Computed properties of LiAgH2 (Pmn21)

LiAgH2 was modelled from LiAgF2 (I-42d) by relaxing it anew from a structure of space group Pmn21, then replacing F by H.

Method
PBE: plane-wave DFT (our DFT code), gave the structure
SevenNet-0: machine-learned potential, relaxed for itself
PBEsol: plane-wave DFT (VASP), relaxed for itself

Computing times, on virtual CPUs of a shared Intel Xeon (Granite Rapids) server
Method | k-points | One run
PBE (our DFT code) | 9×4×6 | 29 s on 1 CPU
PBEsol (VASP) | 9×4×6 | not given
SevenNet-0 | n/a | under 1 s on 1 CPU
One run is the wall time to compute the 8-atom cell from scratch, at fixed geometry with those k-points, plus any analysis of its bands, orbitals and charges, which differs between methods.

The cell's proportions changed by 27% as it relaxed.

Structure
The crystal is orthorhombic (Pmn21). Its primitive cell in JSON:
{"lattice_angstrom": [[3.1568, 0.0, 0.0], [0.0, 5.3675, 0.0], [0.0, 0.0, 5.0423]], "species": ["Li", "Li", "H", "H", "H", "H", "Ag", "Ag"], "fractional": [[0.0, 0.5811, 0.0546], [0.5, 0.4189, 0.5546], [0.0, 0.5711, 0.6718], [0.0, 0.9193, 0.2085], [0.5, 0.4289, 0.1718], [0.5, 0.0807, 0.7085], [0.0, 0.9042, 0.5863], [0.5, 0.0958, 0.0863]]}

Properties
Band gap (eV): PBE gives 1.75, PBEsol gives 1.58
Formation energy (eV/atom): PBE gives −0.126, SevenNet-0 gives −0.095, PBEsol gives −0.164
Volume per atom (Å³): PBE gives 10.68, SevenNet-0 gives 10.19, PBEsol gives 10.16
Mean static permittivity: PBE gives 9.1

In PBE the gap is indirect; the valence edge is mainly H s and Ag d. Local-orbital LDA in the program SIESTA disagrees on the formation energy, giving −0.291 eV/atom.

Stability
At 0 K, PBE finds no imaginary vibration at the zone centre, though SevenNet-0 finds it unstable, with imaginary vibration at the zone centre (down to 39i cm⁻¹).